Crystal record: Rb3Mn2O4 (Cmcm)

The starting structure is that of K3Cu2O4 (Cmcm), with Cu replaced by Mn, and K replaced by Rb.

Method
VASP relaxed the atoms and the lattice in PBE+U, with PBE PAW potentials (O, Mn_pv, Rb_sv), a 520 eV cutoff, Gaussian smearing of 0.05 eV, U = 3.9 eV on Mn d and 4×4×2 k-points along the computed cell's own vectors. r2SCAN was run once at that geometry, with no U, from the same starting spins. The spins are collinear and spin–orbit coupling is left out, so no moment has an orbital part. An atom's moment is the part within a sphere round it, so the atoms' moments needn't add up to the cell's. In a test, such moments on V to Ni lay typically 0.2 to 0.4 μB from measured ordered moments. In a test, a search of spin orders like the one below ended with antiparallel spins for three in four known antiferromagnets, and with parallel ones for seven in eight ferromagnets.

Computing times, on virtual CPUs of a shared server
Method | k-points | Work | Runs | Total CPU time
PBE+U (VASP) | 4×4×2 | 1 cell of 18 atoms, relaxed | 6 | 5.4 h
r2SCAN (VASP) | 4×4×2 | 1 cell of 18 atoms, fixed geometry | 1 | 57 min
A total includes any relaxation, mostly from another method's geometry, and further runs for band edges, spin states, other properties or references, whose cells and meshes can differ.

In a metal, r2SCAN tends to overstate moments. The PBE+U formation energy is against the pure elements, each relaxed by the same method but with no U on Mn. It includes the fitted corrections of Wang et al. (2021) that the Materials Project uses: −0.687 eV for each O and −1.668 eV for each Mn. In a test on known compounds, such values lay typically 0.05 eV per atom from measured enthalpies, and over 0.18 in one case of ten. It doesn't show whether the crystal is stable against other compounds.

Structure
The crystal is orthorhombic (Cmcm). Its 18-atom cell in JSON:
{"lattice_angstrom": [[3.2245, -5.2022, 0.0], [3.2245, 5.2022, 0.0], [0.0, 0.0, 11.0499]], "species": ["O", "O", "O", "O", "O", "O", "O", "O", "Mn", "Mn", "Mn", "Mn", "Rb", "Rb", "Rb", "Rb", "Rb", "Rb"], "fractional": [[0.2574, 0.1413, 0.1178], [0.1413, 0.2574, 0.8822], [0.2574, 0.1413, 0.3822], [0.1413, 0.2574, 0.6178], [0.7426, 0.8587, 0.8822], [0.8587, 0.7426, 0.1178], [0.7426, 0.8587, 0.6178], [0.8587, 0.7426, 0.3822], [0.0, 0.0, 0.0], [0.0, 0.0, 0.5], [0.9459, 0.0541, 0.75], [0.0541, 0.9459, 0.25], [0.6451, 0.3549, 0.9256], [0.3549, 0.6451, 0.0744], [0.6451, 0.3549, 0.5744], [0.3549, 0.6451, 0.4256], [0.3145, 0.6855, 0.75], [0.6855, 0.3145, 0.25]]}

Spin moments in μB, in the same order of atoms:
PBE+U: −0.02 −0.02 −0.02 −0.02 −0.02 −0.02 −0.02 −0.02 3.68 3.68 3.45 3.45 −0.01 −0.01 −0.01 −0.01 −0.02 −0.02
r2SCAN: 0.02 0.02 0.02 0.02 0.02 0.02 0.02 0.02 3.45 3.45 3.31 3.31 0.00 0.00 0.00 0.00 −0.01 −0.01

Results
Net spin moment of the 18-atom cell: PBE+U gives 14.00 μB, r2SCAN gives 14.00 μB
Formation energy: PBE+U gives −1.704 eV/atom
Volume: PBE+U gives 20.59 Å³ per atom

In PBE+U the state given has parallel spins, and no gap or one of under 0.1 eV. Its spins started with sizes of 5 μB on Mn. The crystal was first relaxed from a start with parallel spins, and two other patterns of signs were then tried at that geometry. The first state is the one given. The nearest other had antiparallel spins that don't cancel, with a net moment of 7.95 μB for this cell, and lay 24 meV per atom of Mn above it. An order that wasn't tried may lie lower. The relaxation kept the symmetry of the atoms and their starting spins. Any distortions of under 0.02 Å were then averaged out.